Relaxed structures: LaPd8In2

Films of LaPd8In2 with (010) faces were cut to different thicknesses. Each has the bulk's composition, and bare surfaces. Indices refer to the conventional cell of the ordered crystal (P-1). The in-plane lattice was held at the bulk's, and all atoms relaxed.

The (010) surface of LaPd8In2 (P-1), 6.2 Å film, relaxed in r2SCAN:
11
Lattice="7.5681 -0.0021 0 -1.1529 4.0142 0 0 0 18.7839" pbc="T T F"
Pd 2.672 0.776 6.717
In 5.195 1.501 7.362
Pd 0.33 2.277 7.552
Pd 3.089 3.069 8.26
Pd 5.693 3.816 8.681
La 1.918 0.56 9.392
Pd 4.558 1.316 10.103
Pd -0.406 2.065 10.524
Pd 2.353 2.857 11.232
In 5.056 3.631 11.422
Pd 1.165 0.343 12.067

The (010) surface of LaPd8In2 (P-1), 6.2 Å film, relaxed in PBEsol:
11
Lattice="7.5048 0.003 0 -1.1405 3.971 0 0 0 18.7839" pbc="T T F"
Pd 2.633 0.764 6.748
In 5.152 1.488 7.361
Pd 0.336 2.254 7.584
Pd 3.061 3.037 8.29
Pd 5.649 3.779 8.696
La 1.902 0.555 9.392
Pd 4.52 1.305 10.088
Pd -0.397 2.044 10.493
Pd 2.329 2.827 11.2
In 5.017 3.596 11.423
Pd 1.172 0.346 12.035

The (010) surface of LaPd8In2 (P-1), 12.3 Å film, relaxed in r2SCAN:
22
Lattice="7.5681 -0.0021 0 -1.1529 4.0142 0 0 0 24.9555" pbc="T T F"
Pd 2.645 0.776 6.662
In 5.2 1.506 7.229
Pd 0.297 2.272 7.548
Pd 3.046 3.062 8.188
Pd 5.656 3.809 8.716
La 1.884 0.555 9.341
Pd 4.654 1.351 9.885
Pd -0.315 2.099 10.769
Pd 2.46 2.891 11.126
In 5.07 3.642 11.425
Pd 1.505 0.446 12.291
Pd 4.25 1.232 12.665
In -0.469 2.051 13.531
Pd 2.142 2.802 13.829
Pd 4.916 3.594 14.187
Pd 1.1 0.328 15.071
La 3.871 1.124 15.615
Pd 6.514 1.882 16.24
Pd 1.556 2.631 16.767
Pd 4.304 3.421 17.408
In 0.554 0.173 17.726
Pd 3.109 0.903 18.294

The (010) surface of LaPd8In2 (P-1), 12.3 Å film, relaxed in PBEsol:
22
Lattice="7.5048 0.003 0 -1.1405 3.971 0 0 0 24.9555" pbc="T T F"
Pd 2.627 0.77 6.724
In 5.178 1.499 7.272
Pd 0.321 2.255 7.628
Pd 3.044 3.037 8.246
Pd 5.633 3.779 8.771
La 1.896 0.557 9.371
Pd 4.622 1.341 9.925
Pd -0.288 2.082 10.715
Pd 2.452 2.865 11.14
In 5.052 3.613 11.465
Pd 1.498 0.444 12.279
Pd 4.209 1.221 12.676
In -0.485 2.023 13.491
Pd 2.115 2.771 13.815
Pd 4.855 3.553 14.24
Pd 1.085 0.324 15.031
La 3.811 1.107 15.585
Pd 6.439 1.86 16.184
Pd 1.523 2.599 16.71
Pd 4.246 3.381 17.328
In 0.53 0.166 17.684
Pd 3.08 0.895 18.232

The (010) surface of LaPd8In2 (P-1), 18.5 Å film, relaxed in r2SCAN:
33
Lattice="7.5681 -0.0021 0 -1.1529 4.0142 0 0 0 31.127" pbc="T T F"
Pd 2.667 0.78 6.631
In 5.222 1.512 7.204
Pd 0.313 2.277 7.526
Pd 3.063 3.066 8.16
Pd 5.671 3.812 8.702
La 1.906 0.562 9.304
Pd 4.659 1.351 9.862
Pd -0.307 2.1 10.679
Pd 2.462 2.894 11.112
In 5.073 3.644 11.409
Pd 1.501 0.448 12.264
Pd 4.272 1.242 12.649
In -0.461 2.058 13.439
Pd 2.145 2.806 13.816
Pd 4.918 3.601 14.21
Pd 1.127 0.341 15.051
La 3.836 1.119 15.564
Pd 6.546 1.897 16.076
Pd 1.602 2.652 16.917
Pd 4.374 3.446 17.311
In 0.566 0.183 17.688
Pd 3.401 0.996 18.478
Pd 6.172 1.791 18.863
In 1.446 2.609 19.718
Pd 4.058 3.359 20.015
Pd 0.412 0.14 20.448
Pd 3.014 0.888 21.265
La 5.767 1.676 21.823
Pd 0.849 2.44 22.425
Pd 3.457 3.187 22.967
Pd 6.207 3.975 23.602
In 2.451 0.727 23.923
Pd 5.006 1.459 24.496

The (010) surface of LaPd8In2 (P-1), 18.5 Å film, relaxed in PBEsol:
33
Lattice="7.5048 0.003 0 -1.1405 3.971 0 0 0 31.127" pbc="T T F"
Pd 2.643 0.774 6.73
In 5.194 1.505 7.272
Pd 0.334 2.261 7.634
Pd 3.056 3.041 8.253
Pd 5.647 3.783 8.775
La 1.914 0.565 9.372
Pd 4.63 1.343 9.928
Pd -0.278 2.086 10.678
Pd 2.454 2.869 11.161
In 5.058 3.616 11.466
Pd 1.503 0.449 12.29
Pd 4.227 1.23 12.685
In -0.467 2.033 13.446
Pd 2.128 2.778 13.845
Pd 4.866 3.563 14.264
Pd 1.119 0.339 15.05
La 3.805 1.11 15.564
Pd 6.49 1.881 16.077
Pd 1.604 2.628 16.863
Pd 4.342 3.413 17.282
In 0.573 0.184 17.681
Pd 3.383 0.99 18.442
Pd 6.107 1.771 18.837
In 1.412 2.575 19.662
Pd 4.015 3.322 19.966
Pd 0.383 0.131 20.449
Pd 2.98 0.876 21.199
La 5.696 1.655 21.755
Pd 0.823 2.408 22.352
Pd 3.413 3.15 22.874
Pd 6.135 3.93 23.493
In 2.416 0.715 23.855
Pd 4.967 1.446 24.397
